Relaxed structures: BAs

Films of BAs with (110) faces were cut to different thicknesses. Each has the bulk's composition, and bare surfaces. The in-plane lattice was held at the bulk's, and all atoms relaxed.

The (110) surface of BAs (F-43m), 6.8 Å film, relaxed in r2SCAN (VASP):
8
Lattice="4.7866 0 0 0 3.3846 0 0 0 18.0676" pbc="T T F"
As 2.399 1.692 6.32
B 3.396 0 6.867
As 0.106 0 8.194
B 1.279 1.692 8.151
B 3.672 0 9.916
As 2.499 1.692 9.874
B 1.003 1.692 11.201
As 0.005 0 11.748

The (110) surface of BAs (F-43m), 6.8 Å film, relaxed in LDA (CP2K):
8
Lattice="4.7304 0 0 0 3.3449 0 0 0 18.0676" pbc="T T F"
As 2.363 1.672 6.352
B 3.357 0 6.894
As 0.108 0 8.203
B 1.267 1.672 8.165
B 3.632 0 9.903
As 2.473 1.672 9.864
B 0.992 1.672 11.174
As 4.729 0 11.716

The (110) surface of BAs (F-43m), 11.8 Å film, relaxed in LDA (CP2K):
14
Lattice="4.7304 0 0 0 3.3449 0 0 0 23.1351" pbc="T T F"
As 2.32 1.672 6.381
B 3.313 0 6.919
As 0.076 0 8.218
B 1.235 1.672 8.209
B 3.594 0 9.905
As 2.414 1.672 9.885
As 0.058 0 11.568
B 1.239 1.672 11.568
B 3.594 0 13.23
As 2.414 1.672 13.25
As 0.076 0 14.917
B 1.235 1.672 14.926
B 3.313 0 16.216
As 2.32 1.672 16.755

The (110) surface of BAs (F-43m), 16.9 Å film, relaxed in r2SCAN (VASP):
20
Lattice="4.7866 0 0 0 3.3846 0 0 0 28.2027" pbc="T T F"
As 2.341 1.692 6.313
B 3.339 0 6.855
As 0.058 0 8.172
B 1.231 1.692 8.16
B 3.62 0 9.88
As 2.426 1.692 9.857
As 0.038 0 11.564
B 1.234 1.692 11.56
B 3.626 0 13.256
As 2.43 1.692 13.254
As 0.037 0 14.949
B 1.233 1.692 14.946
B 3.627 0 16.643
As 2.432 1.692 16.639
As 0.033 0 18.345
B 1.226 1.692 18.322
B 3.625 0 20.043
As 2.451 1.692 20.031
B 0.945 1.692 21.348
As 4.734 0 21.889

The (110) surface of BAs (F-43m), 16.9 Å film, relaxed in LDA (CP2K):
20
Lattice="4.7304 0 0 0 3.3449 0 0 0 28.2027" pbc="T T F"
As 2.304 1.672 6.409
B 3.297 0 6.946
As 0.059 0 8.244
B 1.218 1.672 8.236
B 3.578 0 9.932
As 2.398 1.672 9.91
As 0.04 0 11.595
B 1.221 1.672 11.591
B 3.585 0 13.266
As 2.404 1.672 13.264
As 0.039 0 14.938
B 1.22 1.672 14.936
B 3.587 0 16.611
As 2.405 1.672 16.608
As 0.033 0 18.293
B 1.212 1.672 18.271
B 3.583 0 19.966
As 2.424 1.672 19.958
B 0.932 1.672 21.257
As 4.669 0 21.794

The (110) surface of BAs (F-43m), 22.0 Å film, relaxed in r2SCAN (VASP):
26
Lattice="4.7866 0 0 0 3.3846 0 0 0 33.2703" pbc="T T F"
As 2.333 1.692 6.316
B 3.33 0 6.857
As 0.049 0 8.173
B 1.223 1.692 8.161
B 3.611 0 9.881
As 2.417 1.692 9.858
As 0.03 0 11.564
B 1.225 1.692 11.559
B 3.617 0 13.254
As 2.422 1.692 13.252
As 0.029 0 14.944
B 1.225 1.692 14.944
B 3.618 0 16.635
As 2.423 1.692 16.635
As 0.029 0 18.326
B 1.225 1.692 18.326
B 3.617 0 20.016
As 2.422 1.692 20.018
As 0.03 0 21.707
B 1.225 1.692 21.711
B 3.611 0 23.389
As 2.417 1.692 23.412
As 0.049 0 25.097
B 1.223 1.692 25.109
B 3.33 0 26.413
As 2.333 1.692 26.955

The (110) surface of BAs (F-43m), 22.0 Å film, relaxed in PBEsol (VASP):
26
Lattice="4.7777 0 0 0 3.3783 0 0 0 33.2703" pbc="T T F"
As 2.316 1.689 6.333
B 3.314 0 6.883
As 0.051 0 8.188
B 1.223 1.689 8.179
B 3.605 0 9.893
As 2.414 1.689 9.869
As 0.032 0 11.572
B 1.225 1.689 11.568
B 3.613 0 13.259
As 2.419 1.689 13.257
As 0.032 0 14.947
B 1.225 1.689 14.947
B 3.614 0 16.635
As 2.42 1.689 16.635
As 0.032 0 18.324
B 1.225 1.689 18.324
B 3.613 0 20.011
As 2.419 1.689 20.013
As 0.032 0 21.699
B 1.225 1.689 21.703
B 3.605 0 23.378
As 2.414 1.689 23.401
As 0.051 0 25.082
B 1.223 1.689 25.091
B 3.314 0 26.387
As 2.316 1.689 26.938

The (110) surface of BAs (F-43m), 22.0 Å film, relaxed in LDA (CP2K):
26
Lattice="4.7304 0 0 0 3.3449 0 0 0 33.2703" pbc="T T F"
As 2.295 1.672 6.434
B 3.288 0 6.971
As 0.05 0 8.27
B 1.209 1.672 8.262
As 2.389 1.672 9.936
B 3.569 0 9.957
As 0.031 0 11.621
B 1.212 1.672 11.617
B 3.576 0 13.292
As 2.395 1.672 13.29
As 0.031 0 14.963
B 1.213 1.672 14.963
B 3.577 0 16.635
As 2.395 1.672 16.635
As 0.031 0 18.307
B 1.213 1.672 18.307
B 3.576 0 19.978
As 2.395 1.672 19.98
As 0.031 0 21.65
B 1.212 1.672 21.653
B 3.569 0 23.313
As 2.389 1.672 23.335
As 0.05 0 25
B 1.209 1.672 25.008
B 3.288 0 26.299
As 2.295 1.672 26.836
